Computed properties of MgZn3Se4 (I-42m)

This crystal was derived from MgZn3Te4 (I-42m; itself made from ZnTe by substitution) by replacing Te by Se.

VASP relaxed the cell in PBEsol, with PBE PAW potentials (Mg, Zn, Se), a 450 eV cutoff, Gaussian smearing of 0.02 eV. That geometry also served for the hybrid HSE06@PBE (GPAW). A copy was also relaxed with the machine-learned potential PET-MAD-S 1.6.

Computing times, on virtual CPUs of a shared server
Method | k-points | One run
PBEsol (VASP) | 6×6×6 | not given
r2SCAN (GPAW) | 6×6×6 | 11 min on 4 CPUs
HSE06@PBE (GPAW) | 3×3×3 | 2.6 min on 2 CPUs
PET-MAD-S 1.6 | n/a | under 1 s on 1 CPU
One run is the wall time to compute the 8-atom cell from scratch, at fixed geometry with those k-points, plus any analysis of its bands, orbitals and charges, which differs between methods.

For the thermal conductivity, force constants were fitted to randomly displaced supercells, with k-meshes of their own, for the phonons' Boltzmann equation with three-phonon, four-phonon and isotope scattering. The crystal is perfect, ordered and at its 0 K volume, and conduction by electrons is left out. With PBEsol, half of 51 measured crystals came within a fifth and nine in ten within a factor of 1.7, not counting the softest and most anharmonic, for which no value is given. A random alloy can conduct several times less than an ordered one. A learned potential lacks long-range dipole forces, and is typically 10 to 25% from DFT.

data_MgZn3Se4
_symmetry_space_group_name_H-M 'I-42m'
_symmetry_Int_Tables_number 121
_cell_length_a 5.717
_cell_length_b 5.717
_cell_length_c 11.415
_cell_angle_alpha 90
_cell_angle_beta 90
_cell_angle_gamma 90
loop_
_atom_site_label
_atom_site_fract_x
_atom_site_fract_y
_atom_site_fract_z
Mg1 0 0 0.5
Zn1 0 0 0
Zn2 0 0.5 0.25
Se1 0.2586 0.2586 0.3714

Method | Band gap (eV) | Formation energy (eV/atom) | Volume per atom (Å³) | Mean lattice thermal conductivity at 300 K (W/(m K))
PBEsol | 1.52 | −0.793 | 23.32 | 11.7
HSE06@PBE | 2.62 | n/a | n/a | n/a
PET-MAD-S 1.6 | n/a | −1.012 | 23.58 | 14.6

In PBEsol the gap is direct; the valence edge is mainly Se p; the conduction edge is mainly Se s and Zn s.

At 0 K, PBEsol finds no imaginary vibration at the zone centre.